Magnetic moments of Li5CoO4 (Aea2)

The starting structure is Materials Project mp-754280.

VASP relaxed the atoms and the lattice in PBE+U, with PBE PAW potentials (Li_sv, O, Co), a 520 eV cutoff, Gaussian smearing of 0.05 eV, U = 3.32 eV on Co d and 5×4×4 k-points along the computed cell's own vectors. r2SCAN was run once at that geometry, with no U, from the same starting spins. The spins are collinear and spin–orbit coupling is left out, so no moment has an orbital part. An atom's moment is the part within a sphere round it, so the atoms' moments needn't add up to the cell's. In a test, such moments on V to Ni lay typically 0.2 to 0.4 μB from measured ordered moments. In a test, a search of spin orders like the one below ended with antiparallel spins for three in four known antiferromagnets, and with parallel ones for seven in eight ferromagnets.

Computing times, on virtual CPUs of a shared server
Method | k-points | Work | Runs | Total CPU time
PBE+U (VASP) | 5×4×4 | 1 cell of 20 atoms, relaxed | 9 | 67 min
r2SCAN (VASP) | 5×4×4 | 1 cell of 20 atoms, fixed geometry | 1 | 21 min
A total includes any relaxation, mostly from another method's geometry, and further runs for band edges, spin states, other properties or references, whose cells and meshes can differ.

The PBE+U formation energy is against the pure elements, each relaxed by the same method but with no U on Co. It includes the fitted corrections of Wang et al. (2021) that the Materials Project uses: −0.687 eV for each O and −1.638 eV for each Co. In a test on known compounds, such values lay typically 0.05 eV per atom from measured enthalpies, and over 0.18 in one case of ten. It doesn't show whether the crystal is stable against other compounds.

The crystal is orthorhombic (Aea2). Its 20-atom cell in POSCAR format:
Li5CoO4
1.0
4.708 0 0
0 4.3887 4.7044
0 -4.3887 4.7044
Li O Co
10 8 2
Direct
0.4719 0.049 0.4587
0.5602 0.7196 0.2839
0.0602 0.7839 0.2196
0.5281 0.4587 0.049
0.5 0.0184 0.0184
0.0281 0.549 0.9587
0.9398 0.2196 0.7839
0.4398 0.2839 0.7196
0.9719 0.9587 0.549
0 0.5184 0.5184
0.276 0.7621 0.5001
0.776 0.0001 0.2621
0.8412 0.5145 0.2337
0.3412 0.7337 0.0145
0.224 0.2621 0.0001
0.6588 0.0145 0.7337
0.724 0.5001 0.7621
0.1588 0.2337 0.5145
0 0.2439 0.2439
0.5 0.7439 0.7439

Spin moments in μB, in the same order of atoms:
PBE+U: 0.00 0.01 0.01 0.00 0.00 0.00 0.01 0.01 0.00 0.00 0.20 0.20 0.20 0.20 0.20 0.20 0.20 0.20 2.98 2.98
r2SCAN: 0.00 0.00 0.00 0.00 0.00 0.00 0.00 0.00 0.00 0.00 0.22 0.22 0.22 0.22 0.22 0.22 0.22 0.22 2.93 2.93

Net spin moment of the 20-atom cell: PBE+U gives 8.00 μB, r2SCAN gives 8.00 μB
Formation energy: PBE+U gives −1.953 eV/atom
Volume: PBE+U gives 9.72 Å³ per atom

In PBE+U the state given has parallel spins, and a gap at the computed k-points. Its spins started with sizes of 4 μB on Co. The crystal was first relaxed from a start with parallel spins, and one other pattern of signs was then tried at that geometry. The first state is the one given. The other had antiparallel spins that cancel, and lay 2 meV per atom of Co above it. So small a difference leaves the true order open. The same was done from low starting moments on Co, which ended 40 meV per atom higher, with up to 1.9 μB on Co. The relaxation kept the symmetry of the atoms and their starting spins. Any distortions of under 0.02 Å were then averaged out.